Relaxed structures: Zn3CdSSe2Te

A uniaxial stress strained Zn3CdSSe2Te along [001]. Positive strain is tensile. Indices refer to the conventional cell of the ordered crystal (P1). On the tetragonal axes of the simpler crystal in which Cd and Zn aren't told apart, [001] is of the type <111>. The atoms and the rest of the lattice relaxed, so that the only stress is the imposed one.

Zn3CdSSe2Te (P1), relaxed in r2SCAN:
8
Lattice="7.0854 0.0003 0.0016 2.355 4.2642 -5.2092 -4.7085 1.0778 5.2127" pbc="T T T"
Zn 4.609 3.81 -4.5
Te 1.07 3.767 -1.343
Cd 3.678 3.234 -0.583
S 0.048 0.12 0.038
Se 3.546 1.516 1.408
Zn -1.145 1.103 1.811
Se 0.055 3.146 2.501
Zn 2.347 2.541 3.292

Zn3CdSSe2Te (P1), -0.8% uniaxial strain along [001], relaxed in r2SCAN:
8
Lattice="7.029 -0.0107 0.015 2.3197 4.267 -5.2124 -4.6628 1.0926 5.2164" pbc="T T T"
Zn 4.561 3.807 -4.496
Te 1.05 3.775 -1.342
Cd 3.649 3.234 -0.573
S 0.045 0.122 0.036
Se 3.514 1.517 1.418
Zn -1.132 1.108 1.815
Se 0.051 3.157 2.508
Zn 2.332 2.547 3.309

Zn3CdSSe2Te (P1), -0.8% uniaxial strain along [001], relaxed in PBEsol:
8
Lattice="6.982 -0.0108 0.0133 2.3053 4.2344 -5.1756 -4.6328 1.0844 5.1801" pbc="T T T"
Zn 4.53 3.778 -4.464
Te 1.041 3.748 -1.333
Cd 3.619 3.211 -0.571
S 0.044 0.114 0.035
Se 3.492 1.509 1.405
Zn -1.122 1.1 1.798
Se 0.052 3.136 2.494
Zn 2.318 2.524 3.289

Zn3CdSSe2Te (P1), +0.8% uniaxial strain along [001], relaxed in r2SCAN:
8
Lattice="7.1423 0.0109 -0.0113 2.3897 4.2609 -5.2053 -4.7542 1.0638 5.2089" pbc="T T T"
Zn 4.657 3.814 -4.503
Te 1.09 3.758 -1.343
Cd 3.707 3.233 -0.593
S 0.051 0.118 0.039
Se 3.578 1.514 1.398
Zn -1.158 1.098 1.807
Se 0.059 3.135 2.495
Zn 2.362 2.536 3.276

Zn3CdSSe2Te (P1), +0.8% uniaxial strain along [001], relaxed in PBEsol:
8
Lattice="7.0946 0.0106 -0.0129 2.3748 4.2277 -5.1678 -4.7237 1.0559 5.1721" pbc="T T T"
Zn 4.625 3.785 -4.471
Te 1.082 3.73 -1.332
Cd 3.678 3.209 -0.591
S 0.05 0.111 0.037
Se 3.556 1.505 1.386
Zn -1.149 1.09 1.791
Se 0.059 3.114 2.48
Zn 2.346 2.515 3.255

Zn3CdSSe2Te (P1), +1.6% uniaxial strain along [001], relaxed in r2SCAN:
8
Lattice="7.199 0.0211 -0.0236 2.4234 4.2573 -5.2011 -4.7992 1.0506 5.205" pbc="T T T"
Zn 4.704 3.816 -4.506
Te 1.109 3.75 -1.342
Cd 3.735 3.232 -0.602
S 0.054 0.116 0.04
Se 3.611 1.512 1.39
Zn -1.17 1.094 1.804
Se 0.062 3.125 2.49
Zn 2.377 2.532 3.26

Zn3CdSSe2Te (P1), +1.6% uniaxial strain along [001], relaxed in PBEsol:
8
Lattice="7.1509 0.0209 -0.0255 2.4087 4.2239 -5.1633 -4.7686 1.0427 5.1681" pbc="T T T"
Zn 4.671 3.788 -4.474
Te 1.102 3.722 -1.331
Cd 3.708 3.207 -0.6
S 0.053 0.109 0.038
Se 3.588 1.503 1.378
Zn -1.162 1.085 1.787
Se 0.063 3.103 2.474
Zn 2.361 2.511 3.238

Zn3CdSSe2Te (P1), +1.6% uniaxial strain along [001], other dimensions held, relaxed in r2SCAN:
8
Lattice="7.199 0.0003 0.0017 2.3928 4.2643 -5.2093 -4.784 1.0778 5.2129" pbc="T T T"
Zn 4.678 3.815 -4.503
Te 1.093 3.765 -1.339
Cd 3.722 3.237 -0.588
S 0.054 0.116 0.04
Se 3.611 1.512 1.411
Zn -1.166 1.106 1.809
Se 0.062 3.145 2.506
Zn 2.382 2.543 3.288

Zn3CdSSe2Te (P1), +1.6% uniaxial strain along [001], other dimensions held, relaxed in PBEsol:
8
Lattice="7.1509 0 0 2.3778 4.2312 -5.1719 -4.7533 1.0698 5.1761" pbc="T T T"
Zn 4.645 3.786 -4.471
Te 1.086 3.736 -1.328
Cd 3.694 3.212 -0.585
S 0.053 0.109 0.039
Se 3.589 1.503 1.398
Zn -1.157 1.097 1.793
Se 0.063 3.123 2.491
Zn 2.365 2.522 3.266
